Relaxed structures: WMo2

Films of WMo2 with (010) faces were cut to different thicknesses. Each has the bulk's composition, and bare surfaces. Indices refer to the conventional cell of the ordered crystal (Cmmm). On the cubic axes of the simpler crystal in which Mo and W aren't told apart, (010) is of the type {110}. The in-plane lattice was held at the bulk's, and all atoms relaxed.

WMo2 (Cmmm), relaxed in LDA (GPAW):
{"group": "Cmmm", "cell": {"a": 4.407, "b": 13.218, "c": 3.114}, "sites": [["Mo", "2b", 0, 0.5, 0], ["Mo", "2d", 0, 0, 0.5], ["Mo", "4i", 0, 0.1665, 0], ["W", "4j", 0, 0.3334, 0.5]]}

The (010) surface of WMo2 (Cmmm), 6.6 Å film, relaxed in LDA (GPAW):
6
Lattice="3.1136 0 0 0 4.4066 0 0 0 17.4022" pbc="T T F"
W 1.557 0 6.588
Mo 0 2.203 6.566
Mo 0 0 8.701
Mo 1.557 2.203 8.701
W 1.557 0 10.814
Mo 0 2.203 10.836

The (010) surface of WMo2 (Cmmm), 13.2 Å film, relaxed in LDA (GPAW):
12
Lattice="3.1136 0 0 0 4.4066 0 0 0 24.008" pbc="T T F"
W 1.557 0 6.597
Mo 0 2.203 6.575
Mo 0 0 8.695
Mo 1.557 2.203 8.681
W 1.557 0 10.898
Mo 0 2.203 10.898
Mo 0 0 13.11
W 1.557 2.203 13.11
Mo 1.557 0 15.327
Mo 0 2.203 15.313
Mo 0 0 17.433
W 1.557 2.203 17.411

The (010) surface of WMo2 (Cmmm), 19.8 Å film, relaxed in LDA (GPAW):
18
Lattice="3.1136 0 0 0 4.4066 0 0 0 30.6138" pbc="T T F"
W 1.557 0 6.591
Mo 0 2.203 6.559
Mo 0 0 8.689
Mo 1.557 2.203 8.677
W 1.557 0 10.896
Mo 0 2.203 10.896
Mo 0 0 13.107
W 1.557 2.203 13.106
Mo 1.557 0 15.307
Mo 0 2.203 15.307
Mo 0 0 17.507
W 1.557 2.203 17.508
W 1.557 0 19.718
Mo 0 2.203 19.718
Mo 0 0 21.925
Mo 1.557 2.203 21.937
W 1.557 0 24.023
Mo 0 2.203 24.055
